Relaxed structures: In4PAsSb2

The As and Sb atoms of In4PAsSb2 were arranged in different patterns on the sites that they share. All patterns used one cell of 16 atoms with 6 of these sites, and the atoms and the lattice relaxed.

In4PAsSb2 (P-4m2), relaxed in PBEsol (VASP):
{"group": "P-4m2", "cell": {"a": 4.419, "c": 12.528}, "sites": [["As", "1c", 0.5, 0.5, 0.5], ["In", "2g", 0, 0.5, 0.1104], ["In", "2g", 0, 0.5, 0.6188], ["P", "1b", 0.5, 0.5, 0], ["Sb", "2e", 0, 0, 0.2459]]}

In4PAsSb2 (C2), relaxed in PBEsol (VASP):
{"group": "C2", "cell": {"a": 8.843, "b": 24.98, "c": 6.254, "beta": 134.98}, "sites": [["As", "2a", 0, 0.3797, 0], ["As", "2b", 0, 0.7526, 0.5], ["In", "4c", 0.2329, 0.6887, 0.9772], ["In", "4c", 0.2368, 0.4426, 0.9908], ["In", "4c", 0.24, 0.0529, 0.4897], ["In", "4c", 0.2481, 0.3159, 0.4769], ["P", "2b", 0, 0.4997, 0.5], ["P", "2b", 0, 0.9957, 0.5], ["Sb", "2a", 0, 0.1231, 0], ["Sb", "2a", 0, 0.6186, 0], ["Sb", "2a", 0, 0.8786, 0], ["Sb", "2b", 0, 0.2518, 0.5]]}

In4PAsSb2 (I-42m), relaxed in PBEsol (VASP):
{"group": "I-42m", "cell": {"a": 6.259, "c": 24.953}, "sites": [["As", "4e", 0, 0, 0.1303], ["In", "8i", 0.2373, 0.2373, 0.1949], ["In", "8i", 0.243, 0.243, 0.9319], ["P", "4d", 0, 0.5, 0.25], ["Sb", "4c", 0, 0.5, 0], ["Sb", "4e", 0, 0, 0.3671]]}

In4PAsSb2 (Pmm2), relaxed in r2SCAN (VASP):
{"group": "Pmm2", "cell": {"a": 4.445, "b": 4.446, "c": 12.54}, "sites": [["As", "1a", 0, 0, 0.7632], ["In", "1b", 0, 0.5, 0.3729], ["In", "1b", 0, 0.5, 0.8809], ["In", "1c", 0.5, 0, 0.1013], ["In", "1c", 0.5, 0, 0.6449], ["P", "1d", 0.5, 0.5, 0.9908], ["Sb", "1a", 0, 0, 0.2373], ["Sb", "1d", 0.5, 0.5, 0.5088]]}
